Fe3Al5 (Cmmm)

This crystal was derived from Mn3Al5 (Cmmm) by replacing Mn by Fe.

Method
The geometry is from PBEsol (VASP, 500 eV cutoff) under symmetry constraints. Single-point runs followed with r2SCAN (VASP).

Computing times, on virtual CPUs of a shared Intel Xeon server
Method | k-points | One run
PBEsol (VASP) | 8×4×4 | not given
r2SCAN (VASP) | 8×4×4 | not given
PBEsol+DMFT (w2dynamics) | 10×8×8 | 11 min on 8 CPUs
One run is the wall time to compute the 16-atom cell from scratch, at fixed geometry with those k-points, plus any analysis of its bands, orbitals and charges, which differs between methods. DMFT's k-points and times are for primitive cells, which can have fewer atoms, and one run covers its bands and all the iterations of its loop.

The density of states is a broadened average over interpolated bands, and can be 20% or more from the value at the Fermi level itself. Bulk Fe3Al5 was computed with parallel spins. At its relaxed geometry under PBEsol, the lower of two antiparallel starts ends within 15 meV per magnetic atom, so the true order is left open.

Structure
The crystal is orthorhombic, Cmmm (No. 65), with a = 6.679 Å, b = 7.541 Å, c = 3.940 Å. Its sites are Al 2b (0, 1/2, 0), 4e (1/4, 1/4, 0), 4h (0.205, 0, 1/2); Fe 2a (0, 0, 0), 4j (0, 0.288, 1/2).

Properties
Property | PBEsol | r2SCAN
Formation energy (eV/atom) | −0.267 | n/a
Spin moment per atom (μB) | 0.12 | 0.60
Volume per atom (Å³) | 12.40 | n/a
Density of states within 0.4 eV of E_F (states/eV per atom) | 0.62 | 0.50

It has no band gap in PBEsol, and the states at the Fermi level are mainly Fe d. The machine-learned potential SevenNet-0 has no result, as it relaxes the crystal to another structure. Dynamical mean-field theory (PBEsol+DMFT in w2dynamics; U = 6.6 eV and J = 0.82 eV on Fe d) describes the paramagnet at 600 K. Such results depend on U and J. The paramagnet is a Fermi liquid. It has a mass enhancement of 1.7 and no large unscreened d moment.